Relaxed structures: SrCu5

Biaxial strain was applied to SrCu5 in the (0001) plane. Positive strain is tensile. The atoms and the rest of the lattice relaxed, so that the only stress is the imposed one.

SrCu5 (P6/mmm), -1% biaxial strain in the (0001) plane, relaxed in PBEsol:
{"group": "P6/mmm", "cell": {"a": 5.13, "c": 3.986}, "sites": [["Cu", "2c", "1/3", "2/3", 0], ["Cu", "3g", 0, 0.5, 0.5], ["Sr", "1a", 0, 0, 0]]}

SrCu5 (P6/mmm), -2% biaxial strain in the (0001) plane, relaxed in PBEsol:
{"group": "P6/mmm", "cell": {"a": 5.078, "c": 4.032}, "sites": [["Cu", "2c", "1/3", "2/3", 0], ["Cu", "3g", 0, 0.5, 0.5], ["Sr", "1a", 0, 0, 0]]}

SrCu5 (P6/mmm), -3% biaxial strain in the (0001) plane, relaxed in PBEsol:
{"group": "P6/mmm", "cell": {"a": 5.026, "c": 4.073}, "sites": [["Cu", "2c", "1/3", "2/3", 0], ["Cu", "3g", 0, 0.5, 0.5], ["Sr", "1a", 0, 0, 0]]}

SrCu5 (P6/mmm), -3% biaxial strain in the (0001) plane, other dimensions held, relaxed in PBEsol:
{"group": "P6/mmm", "cell": {"a": 5.026, "c": 3.952}, "sites": [["Cu", "2c", "1/3", "2/3", 0], ["Cu", "3g", 0, 0.5, 0.5], ["Sr", "1a", 0, 0, 0]]}
